Crystal record: LaGaSe3 (Pm-3m)

LaGaSe3 was built from LaGaO3 (R-3c) by replacing O by Se, then relaxing it anew from a structure of space group Pm-3m.

The geometry is from PBE (VASP, 450 eV cutoff) under symmetry constraints. Values from the machine-learned potential PET-OMAD-S follow a separate relaxation.

Computing times, on virtual CPUs of a shared server
Method | k-points | One run
PBE (VASP) | 7×7×7 | 46 s on 1 CPU
PET-OMAD-S | n/a | under 1 s on 1 CPU
One run is the wall time to compute the 5-atom cell from scratch, at fixed geometry with those k-points, plus any analysis of its bands, orbitals and charges, which differs between methods.

A machine-learned potential finds that this structure, once disturbed, distorts and gains at least 332 meV per atom. The density of states is a broadened average over interpolated bands, and can be 20% or more from the value at the Fermi level itself.

The crystal is cubic, Pm-3m (No. 221), with a = 5.004 Å. Its sites are Se 3d (0, 0, 1/2); Ga 1a (0, 0, 0); La 1b (1/2, 1/2, 1/2).

At 0 K, PET-OMAD-S finds it unstable, with imaginary vibration at the zone centre (down to 91i cm⁻¹). In PBE another structure, of space group R3c, lies 267 meV/atom lower.

Property | PBE | PET-OMAD-S
Formation energy (eV/atom) | −0.894 | −0.814
Volume per atom (Å³) | 25.06 | 24.40
Bulk modulus (GPa) | n/a | 68
Density of states at E_F (states/eV per atom) | 0.33 | n/a

It has no band gap in PBE, and the states at the Fermi level are mainly Se p.